Mg2Sc2Pt3 (R-3m)

The starting structure is a calculated one from the Alexandria database (agm005557908).

Method
We optimised the atoms and lattice with plane-wave r2SCAN in our DFT code, keeping the symmetry. For comparison we relaxed it with PBEsol (our DFT code) and the machine-learned potential SevenNet-0.

Computing times, on virtual CPUs of a shared AMD EPYC server
Method | k-points | One run
r2SCAN (our DFT code) | 9×9×9 | 68 s on 1 CPU
r2SCAN (VASP) | 9×9×9 | not given
PBEsol (our DFT code) | 9×9×9 | 48 s on 1 CPU
MS1 (VASP) | 9×9×9 | not given
r2SCAN+SOC (our DFT code) | 9×9×9 | 72 s on 2 CPUs
HSE06 (our DFT code) | 9×9×9 | 51 s on 12 CPUs
HISS (our DFT code) | 9×9×9 | 55 s on 12 CPUs
SevenNet-0 | n/a | under 1 s on 1 CPU
One run is the wall time to compute the 7-atom cell from scratch, at fixed geometry with those k-points, plus any analysis of its bands, orbitals and charges, which differs between methods.

The density of states is a broadened average over interpolated bands, and can be 20% or more from the value at the Fermi level itself.

Structure
The crystal is trigonal (R-3m). Its primitive cell in fractional coordinates:
a, b, c = 4.573, 4.573, 7.63 Å; α, β, γ = 107.44°, 90°, 60°
Mg 0.1303 0.7394 0.6092
Mg 0.8697 0.2606 0.3908
Sc 0.3831 0.2337 0.8506
Sc 0.6169 0.7663 0.1494
Pt 0 0 0
Pt 0.2549 0.4902 0.2353
Pt 0.7451 0.5098 0.7647

Stability
At 0 K, PBEsol finds no imaginary vibration at the zone centre.

Properties
Property | r2SCAN | PBEsol | SevenNet-0
Formation energy (eV/atom) | −1.080 | −0.976 | −1.038
Volume per atom (Å³) | 18.52 | 18.23 | 19.15
Bulk modulus (GPa) | n/a | 109 | 94
Density of states at E_F (states/eV per atom) | 0.52 | 0.53 | n/a
Shear modulus (GPa) | n/a | 41 | 26
Debye temperature from elasticity (K) | n/a | 265 | 214
Highest phonon at Γ (cm⁻¹) | n/a | 303 | 261

It has no band gap in r2SCAN. It has none in HSE06 or HISS either.